Relaxed structures: Rb3As5O9

In Rb3As5O9, one As atom in 10 (site 1 of 2) was replaced by Si or Sn. All runs used one cell of 34 atoms, in which the atoms and the lattice relaxed.

Rb3As5O9 (P31m), relaxed in r2SCAN:
{"group": "P31m", "cell": {"a": 8.432, "c": 5.749}, "sites": [["As", "2b", "1/3", "2/3", 0.5298], ["As", "3c", 0, 0.2543, 0.4997], ["O", "3c", 0, 0.3182, 0.7762], ["O", "6d", 0.1873, 0.4663, 0.3647], ["Rb", "3c", 0, 0.6184, 0.0108]]}

Si substituting for As (site 1 of 2) in Rb3As5O9 (P31m), 1 in 10, spin-polarized, relaxed in r2SCAN:
{"group": "P3", "cell": {"a": 8.358, "c": 11.403}, "sites": [["As", "1a", 0, 0, 0.739], ["As", "1c", "2/3", "1/3", 0.2388], ["As", "1c", "2/3", "1/3", 0.726], ["As", "3d", 0.0769, 0.6644, 0.252], ["As", "3d", 0.0782, 0.6669, 0.7525], ["O", "3d", 0.0045, 0.8213, 0.8222], ["O", "3d", 0.0217, 0.6544, 0.1099], ["O", "3d", 0.0249, 0.6722, 0.6107], ["O", "3d", 0.0992, 0.8872, 0.3], ["O", "3d", 0.4828, 0.3289, 0.3218], ["O", "3d", 0.5494, 0.4268, 0.8069], ["Rb", "3d", 0.3212, 0.031, 0.0028], ["Rb", "3d", 0.3448, 0.0354, 0.5008], ["Si", "1a", 0, 0, 0.2493]]}

Si substituting for As (site 1 of 2) in Rb3As5O9 (P31m), 1 in 10, spin-polarized, relaxed in PBEsol:
{"group": "P3", "cell": {"a": 8.269, "c": 11.565}, "sites": [["As", "1a", 0, 0, 0.7421], ["As", "1c", "2/3", "1/3", 0.2432], ["As", "1c", "2/3", "1/3", 0.7263], ["As", "3d", 0.0837, 0.6644, 0.2488], ["As", "3d", 0.0845, 0.6665, 0.7487], ["O", "3d", 0.0139, 0.6486, 0.1103], ["O", "3d", 0.0189, 0.6742, 0.6108], ["O", "3d", 0.0285, 0.8321, 0.8256], ["O", "3d", 0.1058, 0.8905, 0.299], ["O", "3d", 0.4905, 0.3488, 0.3266], ["O", "3d", 0.5496, 0.4301, 0.8074], ["Rb", "3d", 0.3245, 0.0407, 0.001], ["Rb", "3d", 0.3435, 0.0421, 0.4994], ["Si", "1a", 0, 0, 0.2477]]}

Sn substituting for As (site 1 of 2) in Rb3As5O9 (P31m), 1 in 10, relaxed in r2SCAN:
{"group": "P3", "cell": {"a": 8.391, "c": 12.115}, "sites": [["As", "1a", 0, 0, 0.7253], ["As", "1c", "2/3", "1/3", 0.233], ["As", "1c", "2/3", "1/3", 0.7406], ["As", "3d", 0.0706, 0.6898, 0.2427], ["As", "3d", 0.0777, 0.6623, 0.7444], ["O", "3d", 0.0591, 0.857, 0.805], ["O", "3d", 0.1098, 0.8702, 0.3334], ["O", "3d", 0.2198, 0.197, 0.1443], ["O", "3d", 0.3513, 0.3466, 0.6165], ["O", "3d", 0.49, 0.3439, 0.3092], ["O", "3d", 0.5171, 0.3856, 0.8192], ["Rb", "3d", 0.3197, 0.0469, 0.9729], ["Rb", "3d", 0.3602, 0.0562, 0.4968], ["Sn", "1a", 0, 0, 0.2399]]}

Sn substituting for As (site 1 of 2) in Rb3As5O9 (P31m), 1 in 10, relaxed in PBEsol:
{"group": "P3", "cell": {"a": 8.329, "c": 12.164}, "sites": [["As", "1a", 0, 0, 0.725], ["As", "1c", "2/3", "1/3", 0.2342], ["As", "1c", "2/3", "1/3", 0.7419], ["As", "3d", 0.0775, 0.6908, 0.2427], ["As", "3d", 0.0807, 0.6612, 0.7427], ["O", "3d", 0.0673, 0.8608, 0.8053], ["O", "3d", 0.1154, 0.8734, 0.3331], ["O", "3d", 0.2207, 0.2018, 0.1434], ["O", "3d", 0.3551, 0.3433, 0.6166], ["O", "3d", 0.4935, 0.3544, 0.3109], ["O", "3d", 0.5187, 0.3914, 0.8217], ["Rb", "3d", 0.3203, 0.0565, 0.9713], ["Rb", "3d", 0.362, 0.0584, 0.4962], ["Sn", "1a", 0, 0, 0.2392]]}
